Relaxed structures: MgCo6AsP3

In MgCo6AsP3, one Co atom in 18 (4-fold site) was replaced by Mn, Fe or Ir. All runs used one cell of 33 atoms, in which the atoms and the lattice relaxed.

MgCo6AsP3 (P-6m2), relaxed in r2SCAN:
{"group": "P-6m2", "cell": {"a": 6.597, "c": 3.367}, "sites": [["As", "1c", "1/3", "2/3", 0], ["Co", "3j", 0.5388, 0.0775, 0], ["Co", "3k", 0.1936, 0.3872, 0.5], ["Mg", "1a", 0, 0, 0], ["P", "3k", 0.372, 0.186, 0.5]]}

MgCo6AsP3 (P-6m2), relaxed in PBEsol:
{"group": "P-6m2", "cell": {"a": 6.58, "c": 3.348}, "sites": [["As", "1c", "1/3", "2/3", 0], ["Co", "3j", 0.5387, 0.0774, 0], ["Co", "3k", 0.1934, 0.3868, 0.5], ["Mg", "1a", 0, 0, 0], ["P", "3k", 0.3755, 0.1878, 0.5]]}

MgCo6AsP3 (P-6m2), relaxed in HSE06:
{"group": "P-6m2", "cell": {"a": 6.558, "c": 3.33}, "sites": [["As", "1e", "2/3", "1/3", 0], ["Co", "3j", 0.0748, 0.5374, 0], ["Co", "3k", 0.3863, 0.1931, 0.5], ["Mg", "1a", 0, 0, 0], ["P", "3k", 0.1871, 0.3742, 0.5]]}

MgCo6AsP3 (P-6m2), relaxed in HSE12:
{"group": "P-6m2", "cell": {"a": 6.528, "c": 3.333}, "sites": [["As", "1c", "1/3", "2/3", 0], ["Co", "3j", 0.5349, 0.0699, 0], ["Co", "3k", 0.1925, 0.3851, 0.5], ["Mg", "1a", 0, 0, 0], ["P", "3k", 0.3746, 0.1873, 0.5]]}

Mn substituting for Co (4-fold site) in MgCo6AsP3 (P-6m2), 1 in 18, relaxed in r2SCAN:
33
Lattice="-3.2973 5.7247 3.3631 -3.3093 -5.7318 3.3636 6.6064 0.0068 3.3631" pbc="T T T"
Co -1.266 -3.082 3.365
Co 1.262 -3.073 3.371
As -3.302 -1.917 3.366
As 3.287 -1.898 3.363
Mg 0.002 -0.001 3.363
Co 3.292 0.443 3.355
Co -3.286 0.454 3.361
Co -2.036 2.618 3.366
Co 2.036 2.637 3.362
P -1.468 -4.664 5.041
P 1.454 -4.661 5.045
Co -3.317 -3.53 5.046
Co 3.3 -3.492 5.034
P -0.004 -2.129 5.049
Mn -4.667 -1.127 5.045
Co -1.911 -1.094 5.044
Co 4.688 -1.112 5.036
P -4.771 1.038 5.046
P 1.849 1.072 5.047
P 4.755 1.063 5.039
P -3.301 3.587 5.043
P 3.321 3.619 5.043
Co -1.39 4.619 5.017
Co 1.911 -1.099 5.073
P -1.84 1.075 5.051
Co 0.009 2.22 5.054
Co 1.377 4.613 5.056
Mg 3.287 -5.719 6.72
Co 1.26 -3.113 6.72
As -3.301 -1.914 6.724
Mg -0.01 0.006 6.733
Co -3.281 0.458 6.734
Co 2.045 2.64 6.726

Mn substituting for Co (4-fold site) in MgCo6AsP3 (P-6m2), 1 in 18, relaxed in PBEsol:
33
Lattice="-3.2909 5.7126 3.34 -3.302 -5.7193 3.3404 6.5927 0.0063 3.34" pbc="T T T"
Co -1.264 -3.075 3.338
Co 1.26 -3.062 3.348
As -3.293 -1.914 3.343
As 3.279 -1.893 3.34
Mg 0.004 -0.002 3.34
Co 3.282 0.439 3.332
Co -3.277 0.45 3.338
Co -2.029 2.613 3.342
Co 2.031 2.632 3.342
P -1.446 -4.643 5.004
P 1.432 -4.64 5.01
Co -3.308 -3.525 5.012
Co 3.292 -3.491 4.998
P -0.004 -2.146 5.016
Mn -4.664 -1.12 5.01
Co -1.903 -1.092 5.009
Co 1.903 -1.096 5.042
Co 4.682 -1.107 5
P -4.742 1.05 5.011
P -1.855 1.083 5.015
P 1.863 1.079 5.015
P 4.727 1.071 5.005
Co 0.008 2.21 5.02
P -3.294 3.56 5.006
P 3.313 3.588 5.009
Co -1.391 4.612 4.978
Co 1.379 4.607 5.022
Mg 3.278 -5.705 6.674
Co 1.26 -3.108 6.672
As -3.292 -1.911 6.678
Mg -0.013 0.007 6.686
Co -3.272 0.456 6.689
Co 2.039 2.635 6.68

Fe substituting for Co (4-fold site) in MgCo6AsP3 (P-6m2), 1 in 18, spin-polarized, relaxed in r2SCAN (doubtful: the cells may be in different spin or electronic states, so their differences needn't come from the stated change):
33
Lattice="-3.3055 5.728 3.3709 -3.3076 -5.729 3.3704 6.6134 0.0014 3.3709" pbc="T T T"
Co -1.262 -3.085 3.37
Co 1.264 -3.075 3.37
As -3.307 -1.909 3.375
As 3.304 -1.908 3.371
Mg 0.004 -0.002 3.371
Co 3.295 0.443 3.371
Co -2.042 2.632 3.384
Co 2.041 2.636 3.372
Co -1.388 4.621 5.042
P -1.471 -4.665 5.053
P 1.472 -4.669 5.056
Co -3.311 -3.517 5.054
Co 3.305 -3.501 5.055
P -0.003 -2.123 5.059
Fe -4.69 -1.112 5.056
Co -1.918 -1.103 5.058
Co 1.917 -1.107 5.07
Co 4.693 -1.111 5.053
P -4.778 1.05 5.055
P -1.832 1.063 5.054
P 1.84 1.065 5.059
P 4.777 1.057 5.058
Co 0.003 2.219 5.059
P -3.308 3.602 5.053
P 3.315 3.615 5.057
Co 1.379 4.616 5.057
Co 1.261 -3.106 6.731
As -3.307 -1.91 6.737
Mg -0.002 0.003 6.745
Co 3.313 0.454 6.729
Co 2.042 2.641 6.742
Co -3.292 0.461 6.751
Mg -0.003 0.001 10.108

Fe substituting for Co (4-fold site) in MgCo6AsP3 (P-6m2), 1 in 18, spin-polarized, relaxed in PBEsol:
33
Lattice="-3.2882 5.6998 3.3476 -3.2921 -5.702 3.3477 6.5803 0.0022 3.3476" pbc="T T T"
Co -1.264 -3.07 3.347
As -3.293 -1.902 3.35
As 3.285 -1.897 3.348
Mg -0.001 0 3.348
Co -3.284 0.446 3.347
Co 3.286 0.441 3.343
Co -2.028 2.621 3.348
Co 2.027 2.629 3.349
Co 1.261 -3.067 3.352
P -1.441 -4.629 5.021
P 1.437 -4.631 5.022
Co -3.298 -3.503 5.022
Co 3.291 -3.49 5.017
P -0.003 -2.14 5.022
Fe -4.655 -1.114 5.022
Co -1.907 -1.095 5.021
Co 1.906 -1.098 5.03
Co 4.67 -1.104 5.018
P -4.732 1.049 5.023
P -1.854 1.077 5.025
P 1.856 1.075 5.021
P 4.721 1.069 5.018
Co 0.003 2.207 5.025
P -3.291 3.555 5.022
P 3.306 3.576 5.02
Co -1.384 4.598 5.013
Co 1.38 4.594 5.026
Mg 3.285 -5.699 6.693
Co 1.26 -3.08 6.691
As -3.291 -1.9 6.694
Mg -0.003 0.002 6.697
Co -3.284 0.447 6.7
Co 2.032 2.628 6.695

Ir substituting for Co (4-fold site) in MgCo6AsP3 (P-6m2), 1 in 18, relaxed in r2SCAN:
33
Lattice="-3.3226 5.7522 3.3757 -3.3209 -5.7519 3.3768 6.6429 -0.0013 3.3757" pbc="T T T"
As -3.261 -1.938 3.333
Co -1.26 -3.098 3.378
Co 1.271 -3.087 3.373
As 3.298 -1.905 3.376
Mg 0.003 -0.002 3.376
Co -3.295 0.449 3.353
Co 3.308 0.442 3.38
Co -2.036 2.629 3.399
Co 2.052 2.639 3.375
As 0.048 3.792 3.419
Co 3.309 -3.504 5.04
Co 4.737 -1.106 5.033
Co -1.388 4.642 5.046
P -1.466 -4.689 5.061
P 1.464 -4.68 5.064
Co -3.312 -3.53 5.058
P 0.006 -2.138 5.068
Ir -4.761 -1.086 5.064
Co -1.92 -1.12 5.071
Co 1.928 -1.121 5.081
P 1.847 1.049 5.072
P -1.852 1.065 5.066
P 4.794 1.069 5.062
P -4.783 1.175 5.061
Co 0.003 2.202 5.094
P -3.308 3.628 5.056
P 3.234 3.553 5.067
Co 1.366 4.638 5.088
Co 1.281 -3.132 6.734
Mg 3.296 -5.723 6.753
Mg -0.04 0.007 6.752
Co -3.291 0.456 6.771
Co 2.041 2.655 6.752

Ir substituting for Co (4-fold site) in MgCo6AsP3 (P-6m2), 1 in 18, relaxed in PBEsol:
33
Lattice="-3.3132 5.7378 3.3545 -3.313 -5.7384 3.3556 6.6256 -0.0004 3.3545" pbc="T T T"
As -3.252 -1.936 3.31
Co -3.288 0.446 3.336
Co -1.255 -3.086 3.357
Co 1.268 -3.079 3.352
As 3.289 -1.9 3.355
Mg 0.004 -0.003 3.355
Co 3.3 0.441 3.358
Co -2.031 2.624 3.374
Co 2.045 2.629 3.353
As 0.05 3.784 3.4
P -1.445 -4.668 5.028
P 1.44 -4.657 5.033
Co -3.303 -3.522 5.027
Co 3.301 -3.502 5.006
P 0.006 -2.153 5.038
Ir -4.75 -1.083 5.033
Co -1.915 -1.118 5.039
Co 4.726 -1.1 5
P -1.866 1.071 5.033
P 1.858 1.057 5.041
P 4.765 1.08 5.031
P -4.747 1.178 5.029
P 3.231 3.521 5.035
P -3.3 3.599 5.023
Co -1.386 4.631 5.011
Co 1.921 -1.116 5.053
Co 0.002 2.194 5.064
Co 1.37 4.63 5.058
Mg 3.284 -5.704 6.712
Co 1.277 -3.121 6.694
Mg -0.045 0.007 6.708
Co -3.285 0.453 6.725
Co 2.035 2.65 6.709

Ir substituting for Co (4-fold site) in MgCo6AsP3 (P-6m2), 1 in 18, relaxed in HSE12:
33
Lattice="-3.2873 5.6969 3.351 -3.2905 -5.6993 3.3521 6.5773 0.0015 3.351" pbc="T T T"
Co 3.27 0.431 3.25
As -3.221 -1.9 3.308
Co 2.033 2.624 3.35
Co -1.257 -3.073 3.353
As 3.283 -1.896 3.351
Mg 0.017 -0.01 3.351
Mg 6.533 0.024 3.351
Co -1.991 2.623 3.44
As 0.035 3.739 3.395
Co 1.262 -3.048 3.453
P -1.446 -4.636 4.997
P 1.429 -4.625 5.027
Co -3.272 -3.495 4.986
Co 3.261 -3.457 5.024
Ir -4.711 -1.08 5.027
Co 1.907 -1.136 5.036
Co 4.713 -1.084 5.029
P 1.822 1.023 5.029
P -1.825 1.06 5.019
P 4.747 1.051 5.035
P -4.744 1.17 4.999
Co 0.008 2.157 5.025
P -3.263 3.607 5.025
Co -1.35 4.613 5.018
Co 1.337 4.601 5.03
P 0.001 -2.13 5.058
Co -1.9 -1.119 5.069
P 3.192 3.525 5.055
Co 3.31 0.414 6.614
Co -3.234 0.466 6.647
Mg -0.042 0.027 6.703
Co 1.977 2.657 6.702
Co 1.266 -3.131 6.758
